Relaxed structures: WMo3O12

Biaxial strain was applied to WMo3O12 in the (001) plane. Positive strain is tensile. Indices refer to the conventional cell of the ordered crystal (Pm). The atoms and the rest of the lattice relaxed, so that the only stress is the imposed one.

WMo3O12 (Pm), -0.75% biaxial strain in the (001) plane, relaxed in rev-vdW-DF2 (VASP):
{"group": "Pm", "cell": {"a": 3.84, "b": 3.694, "c": 14.348, "beta": 90.14}, "sites": [["Mo", "1a", 0.5582, 0, 0.6045], ["Mo", "1a", 0.9396, 0, 0.1035], ["Mo", "1b", 0.0614, 0.5, 0.8971], ["O", "1a", 0.0152, 0, 0.5865], ["O", "1a", 0.4823, 0, 0.0852], ["O", "1a", 0.4994, 0, 0.4345], ["O", "1a", 0.5284, 0, 0.7213], ["O", "1a", 0.971, 0, 0.2203], ["O", "1a", 0.9959, 0, 0.934], ["O", "1b", 0.0048, 0.5, 0.0653], ["O", "1b", 0.0286, 0.5, 0.7799], ["O", "1b", 0.4712, 0.5, 0.2772], ["O", "1b", 0.4936, 0.5, 0.5657], ["O", "1b", 0.5185, 0.5, 0.9146], ["O", "1b", 0.9794, 0.5, 0.414], ["W", "1b", 0.4527, 0.5, 0.3963]]}

WMo3O12 (Pm), +0.75% biaxial strain in the (001) plane, relaxed in rev-vdW-DF2 (VASP):
{"group": "Pm", "cell": {"a": 3.898, "b": 3.749, "c": 14.003, "beta": 90.08}, "sites": [["Mo", "1a", 0.5669, 0, 0.6037], ["Mo", "1a", 0.931, 0, 0.1027], ["Mo", "1b", 0.0698, 0.5, 0.898], ["O", "1a", 0.0015, 0, 0.9337], ["O", "1a", 0.016, 0, 0.5874], ["O", "1a", 0.4818, 0, 0.0862], ["O", "1a", 0.4963, 0, 0.4336], ["O", "1a", 0.5289, 0, 0.7233], ["O", "1a", 0.97, 0, 0.2223], ["O", "1b", 0.0289, 0.5, 0.778], ["O", "1b", 0.4703, 0.5, 0.2751], ["O", "1b", 0.4989, 0.5, 0.5661], ["O", "1b", 0.5189, 0.5, 0.9136], ["O", "1b", 0.9787, 0.5, 0.4134], ["O", "1b", 0.9993, 0.5, 0.0657], ["W", "1b", 0.4428, 0.5, 0.3971]]}

WMo3O12 (Pm), +1.5% biaxial strain in the (001) plane, other dimensions held, relaxed in rev-vdW-DF2 (VASP):
{"group": "Pm", "cell": {"a": 3.927, "b": 3.777, "c": 14.165, "beta": 90.11}, "sites": [["Mo", "1a", 0.5703, 0, 0.6014], ["Mo", "1a", 0.9279, 0, 0.1007], ["Mo", "1b", 0.0727, 0.5, 0.9002], ["O", "1a", 0.0041, 0, 0.9349], ["O", "1a", 0.0157, 0, 0.5862], ["O", "1a", 0.4824, 0, 0.0853], ["O", "1a", 0.4944, 0, 0.4344], ["O", "1a", 0.5288, 0, 0.7195], ["O", "1a", 0.9706, 0, 0.2188], ["O", "1b", 0.0282, 0.5, 0.7818], ["O", "1b", 0.4702, 0.5, 0.2787], ["O", "1b", 0.5018, 0.5, 0.5649], ["O", "1b", 0.5181, 0.5, 0.9148], ["O", "1b", 0.9792, 0.5, 0.4145], ["O", "1b", 0.9966, 0.5, 0.0648], ["W", "1b", 0.439, 0.5, 0.3992]]}
